Relaxed structures: ScTe

Superlattices of ScTe and InTe were built with (0001) interfaces. Each has n planes of Sc and then n of In, and n was varied. Each stands free: its atoms and lattice relaxed, so the two kinds of layer share one in-plane lattice. The two pure crystals are given unstrained, in the same structure.

ScTe (P63/mmc), relaxed in r2SCAN (VASP):
{"group": "P6_3/mmc", "cell": {"a": 4.165, "c": 6.87}, "sites": [["Sc", "2a", 0, 0, 0], ["Te", "2c", "1/3", "2/3", 0.25]]}

ScTe (P63/mmc), relaxed in WC (GPAW):
{"group": "P6_3/mmc", "cell": {"a": 4.045, "c": 6.937}, "sites": [["Sc", "2a", 0, 0, 0], ["Te", "2c", "1/3", "2/3", 0.25]]}

ScTe (P63/mmc), relaxed in optPBE-vdW (VASP):
{"group": "P6_3/mmc", "cell": {"a": 4.177, "c": 6.917}, "sites": [["Sc", "2a", 0, 0, 0], ["Te", "2c", "1/3", "2/3", 0.25]]}

ScTe (P63/mmc), relaxed in SCAN (VASP):
{"group": "P6_3/mmc", "cell": {"a": 4.158, "c": 6.856}, "sites": [["Sc", "2a", 0, 0, 0], ["Te", "2c", "1/3", "2/3", 0.25]]}

ScInTe2 (P-3m1), 1 + 1 superlattice, relaxed in PBEsol (VASP):
{"group": "P-3m1", "cell": {"a": 4.123, "c": 8.055}, "sites": [["In", "1a", 0, 0, 0], ["Sc", "1b", 0, 0, 0.5], ["Te", "2d", "1/3", "2/3", 0.2913]]}

ScInTe2 (P-3m1), 1 + 1 superlattice, relaxed in WC (GPAW):
{"group": "P-3m1", "cell": {"a": 4.115, "c": 8.036}, "sites": [["In", "1a", 0, 0, 0], ["Sc", "1b", 0, 0, 0.5], ["Te", "2d", "1/3", "2/3", 0.2908]]}

ScInTe2 (P-3m1), 1 + 1 superlattice, relaxed in optPBE-vdW (VASP):
{"group": "P-3m1", "cell": {"a": 4.242, "c": 8.291}, "sites": [["In", "1a", 0, 0, 0], ["Sc", "1b", 0, 0, 0.5], ["Te", "2d", "1/3", "2/3", 0.2977]]}

ScInTe2 (P-3m1), 1 + 1 superlattice, relaxed in SCAN (VASP):
{"group": "P-3m1", "cell": {"a": 4.213, "c": 8.185}, "sites": [["In", "1a", 0, 0, 0], ["Sc", "1b", 0, 0, 0.5], ["Te", "2d", "1/3", "2/3", 0.296]]}

ScInTe2 (P-6m2), 2 + 2 superlattice, unstable to distortion according to a learned potential, relaxed in PBEsol (VASP):
{"group": "P-6m2", "cell": {"a": 4.139, "c": 15.766}, "sites": [["In", "2g", 0, 0, 0.1232], ["Sc", "2g", 0, 0, 0.3859], ["Te", "1c", "1/3", "2/3", 0], ["Te", "1d", "1/3", "2/3", 0.5], ["Te", "2i", "2/3", "1/3", 0.2865]]}

ScInTe2 (P-6m2), 2 + 2 superlattice, unstable to distortion according to a learned potential, relaxed in optPBE-vdW (VASP):
{"group": "P-6m2", "cell": {"a": 4.248, "c": 16.754}, "sites": [["In", "2g", 0, 0, 0.1188], ["Sc", "2g", 0, 0, 0.3894], ["Te", "1c", "1/3", "2/3", 0], ["Te", "1d", "1/3", "2/3", 0.5], ["Te", "2i", "2/3", "1/3", 0.2982]]}

ScInTe2 (P-3m1), 3 + 3 superlattice, relaxed in r2SCAN (VASP):
{"group": "P-3m1", "cell": {"a": 4.218, "c": 23.84}, "sites": [["In", "1a", 0, 0, 0], ["In", "2c", 0, 0, 0.1649], ["Sc", "1b", 0, 0, 0.5], ["Sc", "2c", 0, 0, 0.3518], ["Te", "2d", "1/3", "2/3", 0.2878], ["Te", "2d", "1/3", "2/3", 0.5714], ["Te", "2d", "1/3", "2/3", 0.9226]]}

ScInTe2 (P-3m1), 3 + 3 superlattice, relaxed in PBEsol (VASP):
{"group": "P-3m1", "cell": {"a": 4.16, "c": 22.699}, "sites": [["In", "1a", 0, 0, 0], ["In", "2c", 0, 0, 0.1709], ["Sc", "1b", 0, 0, 0.5], ["Sc", "2c", 0, 0, 0.3485], ["Te", "2d", "1/3", "2/3", 0.2789], ["Te", "2d", "1/3", "2/3", 0.5742], ["Te", "2d", "1/3", "2/3", 0.9196]]}

ScInTe2 (P-3m1), 3 + 3 superlattice, relaxed in optPBE-vdW (VASP):
{"group": "P-3m1", "cell": {"a": 4.257, "c": 23.932}, "sites": [["In", "1a", 0, 0, 0], ["In", "2c", 0, 0, 0.1672], ["Sc", "1b", 0, 0, 0.5], ["Sc", "2c", 0, 0, 0.3527], ["Te", "2d", "1/3", "2/3", 0.2887], ["Te", "2d", "1/3", "2/3", 0.571], ["Te", "2d", "1/3", "2/3", 0.9214]]}

ScInTe2 (P-6m2), 4 + 4 superlattice, relaxed in r2SCAN (VASP):
{"group": "P-6m2", "cell": {"a": 4.237, "c": 30.852}, "sites": [["In", "2g", 0, 0, 0.0624], ["In", "2g", 0, 0, 0.189], ["Sc", "2g", 0, 0, 0.3319], ["Sc", "2g", 0, 0, 0.4455], ["Te", "1e", "2/3", "1/3", 0], ["Te", "1f", "2/3", "1/3", 0.5], ["Te", "2h", "1/3", "2/3", 0.1215], ["Te", "2h", "1/3", "2/3", 0.3909], ["Te", "2i", "2/3", "1/3", 0.2825]]}

ScInTe2 (P-6m2), 4 + 4 superlattice, relaxed in PBEsol (VASP):
{"group": "P-6m2", "cell": {"a": 4.158, "c": 30.058}, "sites": [["In", "2g", 0, 0, 0.064], ["In", "2g", 0, 0, 0.1937], ["Sc", "2g", 0, 0, 0.3295], ["Sc", "2g", 0, 0, 0.4437], ["Te", "1e", "2/3", "1/3", 0], ["Te", "1f", "2/3", "1/3", 0.5], ["Te", "2h", "1/3", "2/3", 0.1238], ["Te", "2h", "1/3", "2/3", 0.3881], ["Te", "2i", "2/3", "1/3", 0.2771]]}

ScInTe2 (P-6m2), 4 + 4 superlattice, relaxed in optPBE-vdW (VASP):
{"group": "P-6m2", "cell": {"a": 4.278, "c": 31.009}, "sites": [["In", "2g", 0, 0, 0.0633], ["In", "2g", 0, 0, 0.1915], ["Sc", "2g", 0, 0, 0.333], ["Sc", "2g", 0, 0, 0.4457], ["Te", "1e", "2/3", "1/3", 0], ["Te", "1f", "2/3", "1/3", 0.5], ["Te", "2h", "1/3", "2/3", 0.1232], ["Te", "2h", "1/3", "2/3", 0.3916], ["Te", "2i", "2/3", "1/3", 0.2839]]}

InTe (P63/mmc), relaxed in r2SCAN (VASP):
{"group": "P6_3/mmc", "cell": {"a": 4.307, "c": 7.627}, "sites": [["In", "2a", 0, 0, 0], ["Te", "2c", "1/3", "2/3", 0.25]]}

InTe (P63/mmc), relaxed in WC (GPAW):
{"group": "P6_3/mmc", "cell": {"a": 4.236, "c": 7.554}, "sites": [["In", "2a", 0, 0, 0], ["Te", "2c", "1/3", "2/3", 0.25]]}

InTe (P63/mmc), relaxed in optPBE-vdW (VASP):
{"group": "P6_3/mmc", "cell": {"a": 4.382, "c": 7.741}, "sites": [["In", "2a", 0, 0, 0], ["Te", "2c", "1/3", "2/3", 0.25]]}

InTe (P63/mmc), relaxed in SCAN (VASP):
{"group": "P6_3/mmc", "cell": {"a": 4.285, "c": 7.623}, "sites": [["In", "2a", 0, 0, 0], ["Te", "2c", "1/3", "2/3", 0.25]]}
